Relaxed structures: Ti5IrGa2

One point defect at a time was put into Ti5IrGa2: Ga-on-Ti antisite (next to 2 Ga, 4 Ir and 8 Ti); Ga vacancy; Ir-on-Ga antisite. The perfect cell has 32 atoms. Its lattice was held, and the atoms relaxed.

A neutral Ga-on-Ti antisite (next to 2 Ga, 4 Ir and 8 Ti) in Ti5IrGa2 (I4/mmm), 32-atom cell, relaxed in r2SCAN:
{"group": "Fmm2", "cell": {"a": 9.078, "b": 24.032, "c": 9.078}, "sites": [["Ga", "4a", 0, 0, 0.0244], ["Ga", "8c", 0, 0.1199, 0.514], ["Ga", "8c", 0, 0.1278, 0.0019], ["Ga", "16e", 0.2445, 0.1268, 0.7457], ["Ir", "8c", 0, 0.2494, 0.0004], ["Ir", "8d", 0.2285, 0, 0.2275], ["Ti", "4a", 0, 0, 0.5002], ["Ti", "8b", 0.25, 0.25, 0.2493], ["Ti", "8c", 0, 0.0568, 0.763], ["Ti", "8c", 0, 0.0658, 0.2583], ["Ti", "8c", 0, 0.1882, 0.256], ["Ti", "8c", 0, 0.1906, 0.7505], ["Ti", "16e", 0.2462, 0.189, 0.4978], ["Ti", "16e", 0.2483, 0.0616, 0.9923]]}

A neutral Ga-on-Ti antisite (next to 2 Ga, 4 Ir and 8 Ti) in Ti5IrGa2 (I4/mmm), 32-atom cell, relaxed in PBEsol:
{"group": "Fmm2", "cell": {"a": 9.022, "b": 23.791, "c": 9.022}, "sites": [["Ga", "4a", 0, 0, 0.0259], ["Ga", "8c", 0, 0.121, 0.514], ["Ga", "8c", 0, 0.1271, 0.0019], ["Ga", "16e", 0.2442, 0.1263, 0.7449], ["Ir", "8c", 0, 0.2498, 0.0001], ["Ir", "8d", 0.231, 0, 0.2304], ["Ti", "4a", 0, 0, 0.4998], ["Ti", "8b", 0.25, 0.25, 0.2488], ["Ti", "8c", 0, 0.0565, 0.7626], ["Ti", "8c", 0, 0.066, 0.2596], ["Ti", "8c", 0, 0.1881, 0.2548], ["Ti", "8c", 0, 0.1906, 0.7515], ["Ti", "16e", 0.2474, 0.1889, 0.4972], ["Ti", "16e", 0.249, 0.0614, 0.9919]]}

A neutral Ga vacancy in Ti5IrGa2 (I4/mmm), 32-atom cell, relaxed in r2SCAN:
{"group": "I4mm", "cell": {"a": 6.419, "c": 24.032}, "sites": [["Ga", "2a", 0, 0, 0.1257], ["Ga", "2a", 0, 0, 0.3755], ["Ga", "2a", 0, 0, 0.6288], ["Ga", "4b", 0, 0.5, 0.1227], ["Ga", "4b", 0, 0.5, 0.3763], ["Ir", "2a", 0, 0, 0.0024], ["Ir", "2a", 0, 0, 0.4971], ["Ir", "4b", 0, 0.5, 0.2511], ["Ti", "2a", 0, 0, 0.254], ["Ti", "2a", 0, 0, 0.7465], ["Ti", "4b", 0, 0.5, 0.4999], ["Ti", "8c", 0.2377, 0.2377, 0.937], ["Ti", "8c", 0.2444, 0.2444, 0.8118], ["Ti", "8c", 0.2466, 0.2466, 0.5601], ["Ti", "8c", 0.2496, 0.2496, 0.1903]]}

A neutral Ga vacancy in Ti5IrGa2 (I4/mmm), 32-atom cell, relaxed in PBEsol:
{"group": "I4mm", "cell": {"a": 6.38, "c": 23.791}, "sites": [["Ga", "2a", 0, 0, 0.1258], ["Ga", "2a", 0, 0, 0.376], ["Ga", "2a", 0, 0, 0.6283], ["Ga", "4b", 0, 0.5, 0.1232], ["Ga", "4b", 0, 0.5, 0.3758], ["Ir", "2a", 0, 0, 0.0025], ["Ir", "2a", 0, 0, 0.497], ["Ir", "4b", 0, 0.5, 0.2513], ["Ti", "2a", 0, 0, 0.2532], ["Ti", "2a", 0, 0, 0.7476], ["Ti", "4b", 0, 0.5, 0.4995], ["Ti", "8c", 0.2371, 0.2371, 0.9366], ["Ti", "8c", 0.2445, 0.2445, 0.8121], ["Ti", "8c", 0.2466, 0.2466, 0.5601], ["Ti", "8c", 0.2497, 0.2497, 0.1905]]}

A neutral Ir-on-Ga antisite in Ti5IrGa2 (I4/mmm), 32-atom cell, relaxed in r2SCAN:
{"group": "I4mm", "cell": {"a": 6.419, "c": 24.032}, "sites": [["Ga", "2a", 0, 0, 0.1266], ["Ga", "2a", 0, 0, 0.3716], ["Ga", "2a", 0, 0, 0.627], ["Ga", "4b", 0, 0.5, 0.1229], ["Ga", "4b", 0, 0.5, 0.3775], ["Ir", "2a", 0, 0, 0.0014], ["Ir", "2a", 0, 0, 0.5008], ["Ir", "2a", 0, 0, 0.8743], ["Ir", "4b", 0, 0.5, 0.2497], ["Ti", "2a", 0, 0, 0.2501], ["Ti", "2a", 0, 0, 0.7468], ["Ti", "4b", 0, 0.5, 0.0002], ["Ti", "8c", 0.2473, 0.2473, 0.8111], ["Ti", "8c", 0.2487, 0.2487, 0.9391], ["Ti", "8c", 0.2495, 0.2495, 0.0611], ["Ti", "8c", 0.2495, 0.2495, 0.1889]]}

A neutral Ir-on-Ga antisite in Ti5IrGa2 (I4/mmm), 32-atom cell, relaxed in PBEsol:
{"group": "I4mm", "cell": {"a": 6.38, "c": 23.791}, "sites": [["Ga", "2a", 0, 0, 0.1262], ["Ga", "2a", 0, 0, 0.3723], ["Ga", "2a", 0, 0, 0.6267], ["Ga", "4b", 0, 0.5, 0.1233], ["Ga", "4b", 0, 0.5, 0.377], ["Ir", "2a", 0, 0, 0.0016], ["Ir", "2a", 0, 0, 0.5008], ["Ir", "2a", 0, 0, 0.8748], ["Ir", "4b", 0, 0.5, 0.2496], ["Ti", "2a", 0, 0, 0.2498], ["Ti", "2a", 0, 0, 0.7476], ["Ti", "4b", 0, 0.5, 0.0002], ["Ti", "8c", 0.2474, 0.2474, 0.811], ["Ti", "8c", 0.2483, 0.2483, 0.939], ["Ti", "8c", 0.2494, 0.2494, 0.1888], ["Ti", "8c", 0.2497, 0.2497, 0.0612]]}
